Relaxed structures: Sn2SSe

Superlattices of Sn2SSe and Sn2TeSe were built with (001) interfaces. Each has n planes of S and then n of Te, and n was varied. Each stands free: its atoms and lattice relaxed, so the two kinds of layer share one in-plane lattice. The two pure crystals are given unstrained, in the same structure.

Sn4TeSSe2 (P4/mmm), 2 + 2 superlattice, unstable to distortion according to a learned potential, relaxed in PBE (GPAW) (doubtful: differences from other cells or methods may come from unequal k-meshes, smearings or other settings):
{"group": "P4/mmm", "cell": {"a": 4.308, "c": 24.376}, "sites": [["S", "2g", 0, 0, 0.3787], ["Se", "1c", 0.5, 0.5, 0], ["Se", "1d", 0.5, 0.5, 0.5], ["Se", "2h", 0.5, 0.5, 0.2549], ["Sn", "1a", 0, 0, 0], ["Sn", "1b", 0, 0, 0.5], ["Sn", "2g", 0, 0, 0.2623], ["Sn", "2h", 0.5, 0.5, 0.1263], ["Sn", "2h", 0.5, 0.5, 0.3773], ["Te", "2g", 0, 0, 0.1294]]}

Sn4TeSSe2 (P4/mmm), 3 + 3 superlattice, unstable to distortion according to a learned potential, relaxed in PBE (GPAW) (doubtful: differences from other cells or methods may come from unequal k-meshes, smearings or other settings):
{"group": "P4/mmm", "cell": {"a": 4.319, "c": 36.522}, "sites": [["S", "1b", 0, 0, 0.5], ["S", "2g", 0, 0, 0.3379], ["Se", "2h", 0.5, 0.5, 0.0857], ["Se", "2h", 0.5, 0.5, 0.2558], ["Se", "2h", 0.5, 0.5, 0.4189], ["Sn", "1c", 0.5, 0.5, 0], ["Sn", "1d", 0.5, 0.5, 0.5], ["Sn", "2g", 0, 0, 0.0864], ["Sn", "2g", 0, 0, 0.2605], ["Sn", "2g", 0, 0, 0.4197], ["Sn", "2h", 0.5, 0.5, 0.1684], ["Sn", "2h", 0.5, 0.5, 0.3366], ["Te", "1a", 0, 0, 0], ["Te", "2g", 0, 0, 0.1725]]}
